BaCr2As2O8 (P1)

The starting structure is that of BaCo2P2O8 (P-3), with Co replaced by Cr, and P replaced by As.

Method
VASP relaxed the atoms and the lattice in PBE+U, with PBE PAW potentials (O, Cr_pv, As, Ba_sv_GW), a 520 eV cutoff, Gaussian smearing of 0.05 eV, U = 3.7 eV on Cr d and 5×5×3 k-points along the computed cell's own vectors. r2SCAN was run once at that geometry, with no U, from the same starting spins. Its potential for Cr has the 3p shell in the core. The spins are collinear and spin–orbit coupling is left out, so no moment has an orbital part. An atom's moment is the part within a sphere round it, so the atoms' moments needn't add up to the cell's. In a test, such moments on V to Ni lay typically 0.2 to 0.4 μB from measured ordered moments. In a test, a search of spin orders like the one below ended with antiparallel spins for three in four known antiferromagnets, and with parallel ones for seven in eight ferromagnets.

Computing times, on virtual CPUs of a shared Intel Xeon server
Method | k-points | Work | Runs | Total CPU time
PBE+U (VASP) | 5×5×3 | 1 cell of 13 atoms, relaxed | 32 | 8.6 h
r2SCAN (VASP) | 5×5×3 | 1 cell of 13 atoms, fixed geometry | 1 | 38 min
A total includes any relaxation, mostly from another method's geometry, and further runs for band edges, spin states, other properties or references, whose cells and meshes can differ.

The PBE+U formation energy is against the pure elements, each relaxed by the same method but with no U on Cr. It includes the fitted corrections of Wang et al. (2021) that the Materials Project uses: −0.687 eV for each O and −1.999 eV for each Cr. In a test on known compounds, such values lay typically 0.05 eV per atom from measured enthalpies, and over 0.18 in one case of ten. It doesn't show whether the crystal is stable against other compounds.

Structure
The crystal is triclinic, P1 (No. 1), with a = 5.396 Å, b = 5.436 Å, c = 8.481 Å, α = 86.0°, β = 86.5°, γ = 60.3°. These and the sites are of the conventional cell, and the computed one has 13 atoms.

Element | Site | Position | Spin moment in PBE+U (μB) | Spin moment in r2SCAN (μB)
O | 1a | 0.3622, 0.6027, 0.2190 | 0.00 | 0.01
O | 1a | 0.9479, 0.3687, 0.2412 | 0.02 | 0.03
O | 1a | 0.5761, 0.9713, 0.1497 | −0.01 | −0.01
O | 1a | 0.6659, 0.3427, 0.7552 | 0.02 | 0.03
O | 1a | 0.0669, 0.5488, 0.8473 | −0.01 | −0.01
O | 1a | 0.4348, 0.9813, 0.7784 | 0.00 | 0.01
O | 1a | 0.5622, 0.8251, 0.4476 | −0.02 | −0.01
O | 1a | 0.2044, 0.4434, 0.5497 | −0.02 | −0.01
Cr | 1a | 0.7851, 0.6789, 0.6545 | 3.74 | 3.71
Cr | 1a | 0.3793, 0.2457, 0.3407 | 3.74 | 3.70
As | 1a | 0.6299, 0.6700, 0.2639 | 0.02 | 0.02
As | 1a | 0.3647, 0.3240, 0.7340 | 0.02 | 0.02
Ba | 1a | 0.0275, 0.0160, 0.9985 | 0.00 | 0.00

Results
Property | Method and value
Net spin moment of the 13-atom cell | PBE+U gives 8.00 μB, r2SCAN gives 8.00 μB
Formation energy | PBE+U gives −2.160 eV/atom
Volume | PBE+U gives 16.58 Å³ per atom

In PBE+U the state given has parallel spins, and a gap at the computed k-points. Its spins started with sizes of 4 μB on Cr. The crystal was first relaxed from a start with parallel spins, and two other patterns of signs were then tried at that geometry. The first state was taken further. The nearest other had antiparallel spins that cancel, and lay within 1 meV per atom of Cr of it, above or below. So small a difference leaves the true order open. While the symmetry was kept, the lowest of these states had partly filled d levels and no gap. So it was relaxed again with no symmetry, which lets the d orbitals fill otherwise. That lowered it by 173 meV per atom, and gave the structure and values here. The orders weren't compared again. Any distortions of under 0.02 Å were then averaged out. The crystal started in the space group P-3 and ended in P1. That change may belong to this one state at 0 K, and need not be seen in a sample.